Ta2Co3Ni3Al4 (I4/mmm)

This crystal was modelled from WCo3Al2 (P4/mmm) by replacing W by Ta, then replacing 50% of the Co by Ni in an ordered pattern.

VASP relaxed the cell in r2SCAN, with PBE PAW potentials (Al, Co, Ni, Ta_pv), a 450 eV cutoff, Gaussian smearing of 0.1 eV. A copy was also relaxed with PBEsol (VASP) and the machine-learned potential MACE-MPA-0.

Computing times, on virtual CPUs of a shared Intel Xeon server
Method | k-points | One run
r2SCAN (VASP) | 8×8×8 | 2.6 min on 8 CPUs
PBEsol (VASP) | 8×8×8 | 3 min on 2 CPUs
TM (VASP) | 8×8×8 | 4.9 min on 6 CPUs
MACE-MPA-0 | n/a | under 1 s on 1 CPU
One run is the wall time to compute the 12-atom cell from scratch, at fixed geometry with those k-points, plus any analysis of its bands, orbitals and charges, which differs between methods.

The properties listed below are for a state with no moment on Co or Ni. The density of states is a broadened average over interpolated bands, and can be 20% or more from the value at the Fermi level itself. A review of the runs doubts the density of states, as the average over energy may be far from the value at the Fermi level itself, and can even change the other way.

{"space_group": "I4/mmm (No. 139)", "abc_angstrom": [3.96, 3.96, 18.792], "angles": [90, 90, 90], "sites": [["Al", "8g", 0, 0.5, 0.0776], ["Co", "2b", 0, 0, 0.5], ["Ni", "2a", 0, 0, 0], ["Ni", "4e", 0, 0, 0.3492], ["Co", "4e", 0, 0, 0.1551], ["Ta", "4d", 0, 0.5, 0.25]]}

At 0 K, MACE-MPA-0 finds no imaginary vibration in a supercell of 48 atoms. Its r2SCAN energy of mixing from TaCo3Al2 and TaNi3Al2 in the P4/mmm structure is +14 meV/atom.

Property | r2SCAN | PBEsol | MACE-MPA-0
Formation energy (eV/atom) | −0.450 | −0.499 | −0.473
Volume per atom (Å³) | 12.28 | 12.22 | 12.64
Bulk modulus (GPa) | n/a | n/a | 183
Density of states within 0.4 eV of E_F (states/eV per atom) | 0.64 | 0.68 | n/a

It has no band gap in r2SCAN, and the states at the Fermi level are mainly Co d and Ni d. The force field EAM has no result, as it relaxes the crystal to another structure.